Relaxed structures: CuZn3Ga

Films of CuZn3Ga were cut with (010) or (110) faces. Each has the bulk's composition, and bare surfaces. Indices refer to the conventional cell of the ordered crystal (Cmcm). The in-plane lattice was held at the bulk's, and all atoms relaxed.

CuZn3Ga (Cmcm), relaxed in r2SCAN+rVV10:
{"group": "Cmcm", "cell": {"a": 4.274, "b": 11.562, "c": 5.691}, "sites": [["Cu", "4c", 0, 0.001, 0.75], ["Ga", "4c", 0, 0.3888, 0.25], ["Zn", "4c", 0, 0.3828, 0.75], ["Zn", "8f", 0, 0.1817, 0.0057]]}

The (010) surface of CuZn3Ga (Cmcm), 11.5 Å film, relaxed in r2SCAN+rVV10:
20
Lattice="5.691 0 0 0 4.2741 0 0 0 22.9776" pbc="T T F"
Zn 2.873 2.137 6.599
Zn 5.663 2.137 6.599
Ga 1.423 0 7.116
Zn 4.268 0 7.069
Cu 1.423 2.137 8.629
Cu 4.268 2.137 8.65
Ga 4.268 0 9.819
Zn 1.423 0 9.869
Zn 0.034 2.137 10.726
Zn 2.812 2.137 10.726
Zn 2.879 0 12.252
Zn 5.657 0 12.252
Zn 4.268 2.137 13.108
Ga 1.423 2.137 13.159
Cu 1.423 0 14.328
Cu 4.268 0 14.349
Zn 1.423 2.137 15.909
Ga 4.268 2.137 15.862
Zn 0.028 0 16.379
Zn 2.818 0 16.379

The (110) surface of CuZn3Ga (Cmcm), 8.1 Å film, relaxed in r2SCAN:
20
Lattice="5.7373 0 0 0 6.1873 0 0 0 20.1819" pbc="T T F"
Ga 4.303 5.481 6.586
Zn 1.434 5.406 6.772
Zn 0.014 3.277 7.129
Zn 2.855 3.277 7.129
Cu 4.303 1.434 7.934
Cu 1.434 1.453 8.092
Zn 0.004 5.746 8.871
Zn 2.865 5.746 8.871
Zn 4.303 3.568 9.448
Ga 1.434 3.393 9.665
Ga 4.303 1.123 10.517
Zn 1.434 0.948 10.733
Zn 2.873 4.957 11.311
Zn 5.733 4.957 11.311
Cu 4.303 3.062 12.09
Cu 1.434 3.082 12.248
Zn 2.882 1.238 13.053
Zn 5.724 1.238 13.053
Zn 4.303 5.297 13.41
Ga 1.434 5.222 13.596

The (110) surface of CuZn3Ga (Cmcm), 8.1 Å film, relaxed in PBEsol:
20
Lattice="5.6732 0 0 0 6.1624 0 0 0 20.1819" pbc="T T F"
Ga 4.255 5.497 6.573
Zn 1.418 5.401 6.754
Zn 0.007 3.277 7.129
Zn 2.829 3.277 7.129
Cu 4.255 1.439 7.952
Cu 1.418 1.443 8.072
Zn 0.004 5.714 8.872
Zn 2.832 5.714 8.872
Zn 4.255 3.566 9.459
Ga 1.418 3.361 9.66
Ga 4.255 1.137 10.522
Zn 1.418 0.932 10.723
Zn 2.841 4.946 11.31
Zn 5.669 4.946 11.31
Cu 4.255 3.054 12.11
Cu 1.418 3.058 12.23
Zn 2.844 1.22 13.053
Zn 5.666 1.22 13.053
Zn 4.255 5.259 13.428
Ga 1.418 5.163 13.609

The (110) surface of CuZn3Ga (Cmcm), 8.1 Å film, relaxed in r2SCAN+rVV10:
20
Lattice="5.691 0 0 0 6.1633 0 0 0 20.1819" pbc="T T F"
Ga 4.268 5.475 6.591
Zn 1.423 5.408 6.764
Zn 0.012 3.277 7.137
Zn 2.833 3.277 7.137
Cu 4.268 1.431 7.946
Cu 1.423 1.453 8.095
Zn 0.008 5.716 8.874
Zn 2.837 5.716 8.874
Zn 4.268 3.548 9.457
Ga 1.423 3.386 9.663
Ga 4.268 1.112 10.519
Zn 1.423 0.95 10.725
Zn 2.854 4.946 11.308
Zn 5.683 4.946 11.308
Cu 4.268 3.045 12.087
Cu 1.423 3.067 12.236
Zn 2.858 1.222 13.045
Zn 5.679 1.222 13.045
Zn 4.268 5.253 13.418
Ga 1.423 5.187 13.591
